Relaxed structures: W4VN5

Hydrostatic pressure was applied to W4VN5. The atoms and the lattice relaxed at each pressure.

W4VN5 (I4/m), at 1.5 GPa, spin-polarized, relaxed in PBEsol (VASP):
{"group": "I4/m", "cell": {"a": 6.839, "c": 4.223}, "sites": [["N", "2a", 0, 0, 0], ["N", "8h", 0.1192, 0.278, 0.5], ["V", "2b", 0, 0, 0.5], ["W", "8h", 0.0851, 0.3267, 0]]}

W4VN5 (I4/m), at 3 GPa, spin-polarized, relaxed in PBEsol (VASP):
{"group": "I4/m", "cell": {"a": 6.828, "c": 4.218}, "sites": [["N", "2a", 0, 0, 0], ["N", "8h", 0.1191, 0.2778, 0.5], ["V", "2b", 0, 0, 0.5], ["W", "8h", 0.0851, 0.3265, 0]]}

W4VN5 (I4/m), at 4.5 GPa, spin-polarized, relaxed in PBEsol (VASP):
{"group": "I4/m", "cell": {"a": 6.817, "c": 4.214}, "sites": [["N", "2a", 0, 0, 0], ["N", "8h", 0.119, 0.2777, 0.5], ["V", "2b", 0, 0, 0.5], ["W", "8h", 0.085, 0.3263, 0]]}
